Relaxed structures: Mn3GaN

In Mn3GaN, every Mn atom was replaced by Fe or Cd. Each began in the structure of Mn3GaN, and the atoms and the lattice relaxed within its symmetry.

Mn3GaN (Pm-3m), spin-polarized, relaxed in PBE (GPAW):
{"group": "Pm-3m", "cell": {"a": 3.785}, "sites": [["Ga", "1a", 0, 0, 0], ["Mn", "3c", 0, 0.5, 0.5], ["N", "1b", 0.5, 0.5, 0.5]]}

Fe3GaN (Pm-3m), relaxed in PBEsol (VASP):
{"group": "Pm-3m", "cell": {"a": 3.682}, "sites": [["Fe", "3c", 0, 0.5, 0.5], ["Ga", "1a", 0, 0, 0], ["N", "1b", 0.5, 0.5, 0.5]]}

Cd3GaN (Pm-3m), unstable to distortion according to a learned potential, relaxed in PBE (GPAW):
{"group": "Pm-3m", "cell": {"a": 4.631}, "sites": [["Cd", "3c", 0, 0.5, 0.5], ["Ga", "1a", 0, 0, 0], ["N", "1b", 0.5, 0.5, 0.5]]}
